Relaxed structures: GeSiCSn

A uniaxial stress strained GeSiCSn along [0001]. Positive strain is tensile. Indices refer to the conventional cell of the ordered crystal (R3m). The atoms and the rest of the lattice relaxed, so that the only stress is the imposed one.

GeSiCSn (R3m), relaxed in PBEsol (VASP):
{"group": "R3m", "cell": {"a": 3.725, "c": 18.359}, "sites": [["C", "3a", 0, 0, 0.4916], ["Ge", "3a", 0, 0, 0.0063], ["Si", "3a", 0, 0, 0.3887], ["Sn", "3a", 0, 0, 0.8634]]}

GeSiCSn (R3m), -2% uniaxial strain along [0001], relaxed in PBEsol (VASP):
{"group": "R3m", "cell": {"a": 3.738, "c": 17.992}, "sites": [["C", "3a", 0, 0, 0.4923], ["Ge", "3a", 0, 0, 0.0066], ["Si", "3a", 0, 0, 0.388], ["Sn", "3a", 0, 0, 0.8631]]}

GeSiCSn (R3m), -1% uniaxial strain along [0001], relaxed in PBEsol (VASP):
{"group": "R3m", "cell": {"a": 3.731, "c": 18.175}, "sites": [["C", "3a", 0, 0, 0.5081], ["Ge", "3a", 0, 0, 0.9936], ["Si", "3a", 0, 0, 0.6117], ["Sn", "3a", 0, 0, 0.1367]]}

GeSiCSn (R3m), +1% uniaxial strain along [0001], relaxed in PBEsol (VASP):
{"group": "R3m", "cell": {"a": 3.719, "c": 18.542}, "sites": [["C", "3a", 0, 0, 0.4913], ["Ge", "3a", 0, 0, 0.0062], ["Si", "3a", 0, 0, 0.389], ["Sn", "3a", 0, 0, 0.8635]]}

GeSiCSn (R3m), +2% uniaxial strain along [0001], relaxed in PBEsol (VASP):
{"group": "R3m", "cell": {"a": 3.714, "c": 18.726}, "sites": [["C", "3a", 0, 0, 0.491], ["Ge", "3a", 0, 0, 0.0061], ["Si", "3a", 0, 0, 0.3894], ["Sn", "3a", 0, 0, 0.8636]]}

GeSiCSn (R3m), +2% uniaxial strain along [0001], other dimensions held, relaxed in PBEsol (VASP):
{"group": "R3m", "cell": {"a": 3.725, "c": 18.726}, "sites": [["C", "3a", 0, 0, 0.509], ["Ge", "3a", 0, 0, 0.9938], ["Si", "3a", 0, 0, 0.6107], ["Sn", "3a", 0, 0, 0.1365]]}
